Relaxed structures: KNi2S2

Films of KNi2S2 with (101) faces were cut to different thicknesses. Each has the bulk's composition, and bare surfaces. The in-plane lattice was held at the bulk's, and all atoms relaxed.

KNi2S2 (I4/mmm), spin-polarized, relaxed in PBE (VASP):
{"group": "I4/mmm", "cell": {"a": 3.826, "c": 12.576}, "sites": [["K", "2a", 0, 0, 0], ["Ni", "4d", 0, 0.5, 0.25], ["S", "4e", 0, 0, 0.3458]]}

The (101) surface of KNi2S2 (I4/mmm), 3.7 Å film, spin-polarized, relaxed in PBE (VASP):
5
Lattice="6.8434 0.0004 0 -1.0702 3.6741 0 0 0 15.531" pbc="T T F"
S 5.103 1.487 6.542
Ni 3.823 3.106 7.053
K 1.07 0.312 7.766
Ni 4.091 1.192 8.478
S 2.811 2.812 8.989

The (101) surface of KNi2S2 (I4/mmm), 7.3 Å film, spin-polarized, relaxed in PBE (VASP):
10
Lattice="6.8434 0.0004 0 -1.0702 3.6741 0 0 0 19.192" pbc="T T F"
S 4.866 1.417 6.466
Ni 3.743 3.083 7.153
K 1.119 0.326 7.477
Ni 4.375 1.274 8.759
S 2.756 2.796 9.076
S 6.229 1.814 10.116
Ni 4.61 3.336 10.433
K 2.093 0.61 11.715
Ni 5.242 1.527 12.039
S 4.118 3.193 12.726

The (101) surface of KNi2S2 (I4/mmm), 11.0 Å film, spin-polarized, relaxed in PBE (VASP):
15
Lattice="6.8434 0.0004 0 -1.0702 3.6741 0 0 0 22.853" pbc="T T F"
S 4.938 1.438 6.405
Ni 3.78 3.094 7.067
K 1.113 0.324 7.487
Ni 4.43 1.29 8.649
S 2.844 2.821 9.042
S 6.131 1.786 10.136
Ni 4.501 3.304 10.544
K 2.141 0.624 11.426
Ni 5.555 1.618 12.309
S 3.925 3.136 12.717
S 0.368 2.1 13.811
Ni 5.625 3.631 14.204
K 3.169 0.923 15.366
Ni 6.275 1.828 15.786
S 5.117 3.483 16.448
